Relaxed structures: RbLaAu4O8

Biaxial strain was applied to RbLaAu4O8 in the (001) plane. Positive strain is tensile. The atoms and the rest of the lattice relaxed, so that the only stress is the imposed one.

RbLaAu4O8 (I-4), -1.2% biaxial strain in the (001) plane, relaxed in PBEsol (VASP):
{"group": "I-4", "cell": {"a": 6.208, "c": 10.268}, "sites": [["Au", "8g", 0.0147, 0.248, 0.6246], ["La", "2c", 0, 0.5, 0.25], ["O", "8g", 0.1218, 0.7159, 0.4489], ["O", "8g", 0.1755, 0.2315, 0.7928], ["Rb", "2a", 0, 0, 0]]}

RbLaAu4O8 (I-4), -2.4% biaxial strain in the (001) plane, relaxed in PBEsol (VASP):
{"group": "I-4", "cell": {"a": 6.132, "c": 10.36}, "sites": [["Au", "8g", 0.0139, 0.2486, 0.6244], ["La", "2c", 0, 0.5, 0.25], ["O", "8g", 0.1203, 0.7145, 0.4491], ["O", "8g", 0.1718, 0.229, 0.7925], ["Rb", "2a", 0, 0, 0]]}

RbLaAu4O8 (I-4), -3.6% biaxial strain in the (001) plane, relaxed in PBEsol (VASP):
{"group": "I-4", "cell": {"a": 6.057, "c": 10.453}, "sites": [["Au", "8g", 0.0132, 0.2492, 0.6242], ["La", "2c", 0, 0.5, 0.25], ["O", "8g", 0.1184, 0.7131, 0.4492], ["O", "8g", 0.1678, 0.2265, 0.7923], ["Rb", "2a", 0, 0, 0]]}

RbLaAu4O8 (I-4), -3.6% biaxial strain in the (001) plane, other dimensions held, relaxed in PBEsol (VASP):
{"group": "I-4", "cell": {"a": 6.057, "c": 10.175}, "sites": [["Au", "8g", 0.0134, 0.2494, 0.6244], ["La", "2c", 0, 0.5, 0.25], ["O", "8g", 0.1199, 0.7112, 0.4473], ["O", "8g", 0.1671, 0.2252, 0.7955], ["Rb", "2a", 0, 0, 0]]}
